Orthorhombic Ta3Cr3Ga2 from first principles

Ta3Cr3Ga2 was derived from V3Cr3Ga2 (Pmm2; itself made from V3Ga by substitution) by replacing V by Ta.

The geometry is from PBE (GPAW, 550 eV cutoff) under symmetry constraints. Values from the machine-learned potential PET-OMat-S follow a separate relaxation.

Computing times, on virtual CPUs of a shared server
Method | k-points | One run
PBE (GPAW) | 9×9×9 | 6 min on 8 CPUs
r2SCAN (VASP) | 9×9×9 | not given
PET-OMat-S | n/a | under 1 s on 1 CPU
One run is the wall time to compute the 8-atom cell from scratch, at fixed geometry with those k-points, plus any analysis of its bands, orbitals and charges, which differs between methods.

The density of states is a broadened average over interpolated bands, and can be 20% or more from the value at the Fermi level itself. The spins were started parallel, and another order may lie lower.

The crystal is orthorhombic (Pmm2). Its primitive cell in JSON:
{"lattice_angstrom": [[0.0, 0.0, -5.1161], [0.0, 4.8712, 0.0], [4.8587, 0.0, 0.0]], "species": ["Ta", "Ta", "Ta", "Cr", "Cr", "Cr", "Ga", "Ga"], "fractional": [[0.2515, 0.0, 0.4995], [0.7485, 0.0, 0.4995], [0.0, 0.5, 0.7544], [0.5, 0.2215, 0.9949], [0.5, 0.7785, 0.9949], [0.0, 0.5, 0.2624], [0.5, 0.5, 0.4879], [0.0, 0.0, 0.0065]]}

At 0 K, PET-OMat-S finds no imaginary vibration in a supercell of 64 atoms. In PBE it is unstable against its elements.

Property | PBE | PET-OMat-S
Formation energy (eV/atom) | 0.035 | 0.026
Spin moment per atom (μB) | 0.02 | n/a
Volume per atom (Å³) | 15.14 | 15.04
Bulk modulus (GPa) | n/a | 174
Density of states at E_F (states/eV per atom) | 0.88 | n/a

It has no band gap in PBE, and the states at the Fermi level are mainly Cr d and Ta d.